Relaxed structures: W2AlN3

Hydrostatic pressure was applied to W2AlN3. The atoms and the lattice relaxed at each pressure.

W2AlN3 (Immm), at 4 GPa, relaxed in PBEsol (VASP):
{"group": "Immm", "cell": {"a": 2.818, "b": 4.137, "c": 9.592}, "sites": [["Al", "2d", 0, 0.5, 0], ["N", "2a", 0, 0, 0], ["N", "4i", 0, 0, 0.3601], ["W", "4j", 0, 0.5, 0.3164]]}

W2AlN3 (Immm), at 8 GPa, relaxed in PBEsol (VASP):
{"group": "Immm", "cell": {"a": 2.808, "b": 4.126, "c": 9.553}, "sites": [["Al", "2d", 0, 0.5, 0], ["N", "2a", 0, 0, 0], ["N", "4i", 0, 0, 0.3602], ["W", "4j", 0, 0.5, 0.3166]]}

W2AlN3 (Immm), at 12 GPa, relaxed in PBEsol (VASP):
{"group": "Immm", "cell": {"a": 2.798, "b": 4.115, "c": 9.516}, "sites": [["Al", "2d", 0, 0.5, 0], ["N", "2a", 0, 0, 0], ["N", "4i", 0, 0, 0.3604], ["W", "4j", 0, 0.5, 0.3167]]}

W2AlN3 (Immm), at 16 GPa, relaxed in PBEsol (VASP):
{"group": "Immm", "cell": {"a": 2.788, "b": 4.104, "c": 9.481}, "sites": [["Al", "2d", 0, 0.5, 0], ["N", "2a", 0, 0, 0], ["N", "4i", 0, 0, 0.3605], ["W", "4j", 0, 0.5, 0.3168]]}
